Relaxed structures: Zr

In pure Zr, every Zr atom was replaced by Ti, Hf or Ta. Each began in the structure of Zr, and the atoms and the lattice relaxed within its symmetry.

Zr (P63/mmc), relaxed in WC (GPAW):
{"group": "P6_3/mmc", "cell": {"a": 3.181, "c": 5.122}, "sites": [["Zr", "2c", "1/3", "2/3", 0.25]]}

Hf (P63/mmc), relaxed in WC (GPAW):
{"group": "P6_3/mmc", "cell": {"a": 3.167, "c": 5.014}, "sites": [["Hf", "2c", "1/3", "2/3", 0.25]]}

Ta (P63/mmc), unstable to distortion according to a learned potential, relaxed in WC (GPAW):
{"group": "P6_3/mmc", "cell": {"a": 2.875, "c": 5.099}, "sites": [["Ta", "2c", "1/3", "2/3", 0.25]]}
